Relaxed structures: NiGe

Biaxial strain was applied to NiGe in the (001) plane. Positive strain is tensile. The atoms and the rest of the lattice relaxed, so that the only stress is the imposed one.

NiGe (Pnma), -1% biaxial strain in the (001) plane, relaxed in r2SCAN (VASP):
{"group": "Pnma", "cell": {"a": 5.272, "b": 3.399, "c": 5.867}, "sites": [["Ge", "4c", 0.1906, 0.25, 0.4167], ["Ni", "4c", 0.005, 0.25, 0.807]]}

NiGe (Pnma), +1% biaxial strain in the (001) plane, relaxed in r2SCAN (VASP):
{"group": "Pnma", "cell": {"a": 5.379, "b": 3.468, "c": 5.749}, "sites": [["Ge", "4c", 0.1903, 0.25, 0.4128], ["Ni", "4c", 0.005, 0.25, 0.8088]]}

NiGe (Pnma), +2% biaxial strain in the (001) plane, relaxed in r2SCAN (VASP):
{"group": "Pnma", "cell": {"a": 5.432, "b": 3.502, "c": 5.694}, "sites": [["Ge", "4c", 0.1904, 0.25, 0.4109], ["Ni", "4c", 0.005, 0.25, 0.8094]]}

NiGe (Pnma), +2% biaxial strain in the (001) plane, other dimensions held, relaxed in r2SCAN (VASP):
{"group": "Pnma", "cell": {"a": 5.432, "b": 3.502, "c": 5.808}, "sites": [["Ge", "4c", 0.1924, 0.25, 0.413], ["Ni", "4c", 0.0037, 0.25, 0.807]]}
